Relaxed structures: AgC2S2O6F6

In AgC2S2O6F6, every S atom was replaced by Se or Te. Each began in the structure of AgC2S2O6F6, and the atoms and the lattice relaxed within its symmetry.

AgC2Se2O6F6 (P-1), relaxed in r2SCAN+D3(BJ) (VASP) (doubtful: two programs disagree under rev-vdW-DF2):
{"group": "P-1", "cell": {"a": 5.046, "b": 5.134, "c": 11.156, "alpha": 86.98, "beta": 79.17, "gamma": 61.43}, "sites": [["Ag", "1a", 0, 0, 0], ["C", "2i", 0.4636, 0.8022, 0.3487], ["F", "2i", 0.1942, 0.8103, 0.392], ["F", "2i", 0.3154, 0.4183, 0.602], ["F", "2i", 0.4478, 0.0605, 0.3746], ["O", "2i", 0.0977, 0.288, 0.8732], ["O", "2i", 0.2819, 0.0255, 0.1186], ["O", "2i", 0.4326, 0.5862, 0.8586], ["Se", "2i", 0.4376, 0.2747, 0.8356]]}

AgC2Se2O6F6 (P-1), relaxed in rev-vdW-DF2 (VASP) (doubtful: two programs disagree under rev-vdW-DF2):
{"group": "P-1", "cell": {"a": 5.074, "b": 5.182, "c": 11.319, "alpha": 86.77, "beta": 79.04, "gamma": 61.33}, "sites": [["Ag", "1a", 0, 0, 0], ["C", "2i", 0.4634, 0.8044, 0.3481], ["F", "2i", 0.1943, 0.8115, 0.3915], ["F", "2i", 0.3136, 0.415, 0.6033], ["F", "2i", 0.4466, 0.0628, 0.3724], ["O", "2i", 0.093, 0.2911, 0.8751], ["O", "2i", 0.2798, 0.0282, 0.1174], ["O", "2i", 0.4342, 0.5872, 0.8586], ["Se", "2i", 0.4375, 0.2751, 0.8368]]}

AgC2Se2O6F6 (P-1), held on the lattice of AgC2S2O6F6, relaxed in r2SCAN+D3(BJ) (VASP):
{"group": "P-1", "cell": {"a": 4.858, "b": 4.985, "c": 10.823, "alpha": 81.78, "beta": 78.5, "gamma": 60.88}, "sites": [["Ag", "1a", 0, 0, 0], ["C", "2i", 0.2393, 0.1918, 0.3585], ["F", "2i", 0.0456, 0.794, 0.6008], ["F", "2i", 0.2604, 0.4089, 0.4093], ["F", "2i", 0.4696, 0.9145, 0.388], ["O", "2i", 0.0383, 0.4098, 0.853], ["O", "2i", 0.3144, 0.9575, 0.1222], ["O", "2i", 0.386, 0.7021, 0.8656], ["Se", "2i", 0.2805, 0.2736, 0.1706]]}

AgC2Se2O6F6 (P-1), held on the lattice of AgC2S2O6F6, relaxed in rev-vdW-DF2 (VASP):
{"group": "P-1", "cell": {"a": 4.888, "b": 5.026, "c": 10.972, "alpha": 81.73, "beta": 78.34, "gamma": 61.02}, "sites": [["Ag", "1a", 0, 0, 0], ["C", "2i", 0.2469, 0.1926, 0.3574], ["F", "2i", 0.0362, 0.7962, 0.6003], ["F", "2i", 0.269, 0.4097, 0.4069], ["F", "2i", 0.4801, 0.9168, 0.3846], ["O", "2i", 0.0428, 0.4052, 0.8527], ["O", "2i", 0.313, 0.9585, 0.1218], ["O", "2i", 0.3854, 0.6948, 0.87], ["Se", "2i", 0.2796, 0.2776, 0.1689]]}
